Computed properties of GeBiBr (P63mc)

GeBiBr was built from GeAsCl (P63mc; itself made from SnS2 by substitution) by replacing Cl by Br, then replacing As by Bi.

VASP relaxed the cell in r2SCAN+D3(BJ), with PBE PAW potentials (Ge_d, Br, Bi_d), a 500 eV cutoff, Gaussian smearing of 0.1 eV. A copy was also relaxed with rev-vdW-DF2 (VASP).

Computing times, on virtual CPUs of a shared Intel Xeon server
Method | k-points | One run
r2SCAN+D3(BJ) (VASP) | 12×12×4 | not given
r2SCAN+D3(BJ) (GPAW) | 12×12×4 | 3.3 min on 4 CPUs
rev-vdW-DF2 (VASP) | 12×12×4 | not given
r2SCAN+D3(BJ) (VASP, second run) | 12×12×4 | not given
One run is the wall time to compute the 6-atom cell from scratch, at fixed geometry with those k-points, plus any analysis of its bands, orbitals and charges, which differs between methods.

A machine-learned potential finds that this structure, once disturbed, distorts and gains at least 121 meV per atom. The formation energy's elemental references include the Br2 molecule. The density of states is a broadened average over interpolated bands, and can be 20% or more from the value at the Fermi level itself.

Formation energy (eV/atom): r2SCAN+D3(BJ) gives −0.041, rev-vdW-DF2 gives −0.096
Volume per atom (Å³): r2SCAN+D3(BJ) gives 30.99, rev-vdW-DF2 gives 30.94
Density of states at E_F (states/eV per atom): r2SCAN+D3(BJ) gives 0.16, rev-vdW-DF2 gives 0.20

It has no band gap in r2SCAN+D3(BJ), and the states at the Fermi level are mainly Bi p, Ge p and Br p.

The crystal is hexagonal (P63mc). Its primitive cell in fractional coordinates:
a, b, c = 4.361, 4.361, 11.288 Å; α, β, γ = 90°, 90°, 120°
Br 0.6667 0.3333 0.7898
Br 0.3333 0.6667 0.2898
Ge 0.3333 0.6667 0.5926
Ge 0.6667 0.3333 0.0926
Bi 0 0 0.9926
Bi 0 0 0.4926